Monoclinic BaCaSTe from first principles

This crystal was modelled from BaSrSeTe (R3m) by replacing Sr by Ca, then rearranging the Se and Te atoms into a pattern of space group Pm, then replacing Se by S.

The geometry is from r2SCAN (VASP, 520 eV cutoff) under symmetry constraints. Single-point runs followed with the hybrid HSE06 (VASP). Values from PBEsol (VASP) follow a separate relaxation.

Computing times, on virtual CPUs of a shared AMD EPYC server
Method | k-points | One run
r2SCAN (VASP) | 4×6×4 | not given
r2SCAN (GPAW) | 4×6×4 | 13 min on 8 CPUs
PBEsol (VASP) | 4×6×4 | not given
LMBJ (VASP) | 4×6×4 | not given
GLLB-SC (GPAW) | 4×6×4 | 11 min on 2 CPUs
sX-LDA (VASP) | 2×4×2 | not given
HSE06 (VASP) | 2×4×2 | not given
One run is the wall time to compute the 8-atom cell from scratch, at fixed geometry with those k-points, plus any analysis of its bands, orbitals and charges, which differs between methods.

Spin-orbit coupling is left out of the properties listed below, though the crystal holds Te. The formation energy's elemental references include the S8 molecule.

The crystal is monoclinic (P21/m). Its primitive cell in POSCAR format:
BaCaSTe
1.0
2.2475 1.2976 7.3948
-2.2491 3.8956 0
-6.7908 -3.9207 0.0196
S Te Ca Ba
2 2 2 2
Direct
0.737 0 0.247
0.2933 0.5 0.2631
0.7398 0.5 0.7478
0.2905 0 0.7623
0.5207 0.5 0.0342
0.5096 0 0.4759
0.0246 0 0.0261
0.0057 0.5 0.484

Ba has 3 S at 3.22 to 3.26 and 3 Te at 3.38 to 3.41 Å; Ca has 3 S at 2.92 to 2.98 and 3 Te at 3.21 to 3.24 Å.

Band gap (eV): r2SCAN gives 1.75, HSE06 gives 2.17, PBEsol gives 1.19
Formation energy (eV/atom): r2SCAN gives −2.158, PBEsol gives −1.886
Volume per atom (Å³): r2SCAN gives 32.63, PBEsol gives 31.23
Harmonic-mean hole mass (m_e): r2SCAN gives 0.51, PBEsol gives 0.42

In r2SCAN the gap is direct in this ordered cell; the valence edge is mainly Te p; the conduction edge is mainly Ba d and Ca d. GLLB-SC in the program GPAW disagrees on the band gap, giving 2.99 eV.

At 0 K, the machine-learned potential PET-OMAD-S finds no imaginary vibration in a supercell of 16 atoms.